Computed properties of Rb2ThCl4IBr (Cm)

Rb2ThCl4IBr was built from Cs2ThCl4Br2 (C2/m) by replacing 50% of the Br by I in an ordered pattern, then replacing Cs by Rb.

How was it computed?
Structure relaxed by HSE06 in our DFT code. Also run on that structure: PBEsol+SOC (VASP). Relaxed separately: r2SCAN (our DFT code) and r2SCAN+rVV10+SOC (our DFT code).

Computing times, on virtual CPUs of a shared AMD EPYC server
Method | k-points | One run
HSE06 (our DFT code) | 3×3×3 | 92 s on 2 CPUs
r2SCAN (our DFT code) | 4×4×4 | 71 s on 1 CPU
PBEsol+SOC (VASP) | 4×4×4 | not given
MS0 (VASP) | 4×4×4 | not given
r2SCAN+rVV10+SOC (our DFT code) | 4×4×4 | 75 s on 6 CPUs
DD-PBE0 (VASP) | 2×2×2 | not given
One run is the wall time to compute the 9-atom cell from scratch, at fixed geometry with those k-points, plus any analysis of its bands, orbitals and charges, which differs between methods. One run of DD-PBE0 (VASP) leaves out the run for its permittivity. Semilocal runs correct the energies, forces and stresses of HSE06 (our DFT code) for a coarse k-mesh, and a single run's time leaves them out.

The formation energy's elemental references include the Br2 molecule and the I2 molecule. The HSE06 k-mesh is coarse, which can put its gap about 0.05 eV off.

What does the calculation predict?
Method | Band gap (eV) | Formation energy (eV/atom) | Volume per atom (Å³) | Highest TO phonon at Γ (cm⁻¹)
HSE06 | 5.50 | −2.136 | 38.68 | 289
r2SCAN | 4.33 | −2.281 | 36.39 | 290
r2SCAN+rVV10+SOC | 4.14 | −2.336 | 34.34 | n/a
PBEsol+SOC | 3.67 | n/a | n/a | n/a

The hybrid DD-PBE0 in the program VASP disagrees on the band gap, giving 7.13 eV.

What is known of its stability?
At 0 K, HSE06 finds no imaginary vibration at the zone centre, though PBEsol in our DFT code finds almost no stiffness against one strain.

Where are the atoms?
The crystal is monoclinic, Cm (No. 8), with a = 14.441 Å, b = 7.583 Å, c = 6.406 Å, β = 96.9°. Its sites are Cl 4b (0.4337, 0.241, 0.746), 4b (0.0674, 0.253, 0.267); I 2a (0.8139, 0, 0.192); Br 2a (0.1761, 0, 0.827); Rb 2a (0.6403, 0, 0.708), 2a (0.3644, 0, 0.248); Th 2a (0.0031, 0, 0.999). Th has 1 Br at 2.85, 4 Cl at 2.67 and 1 I at 3.13 Å.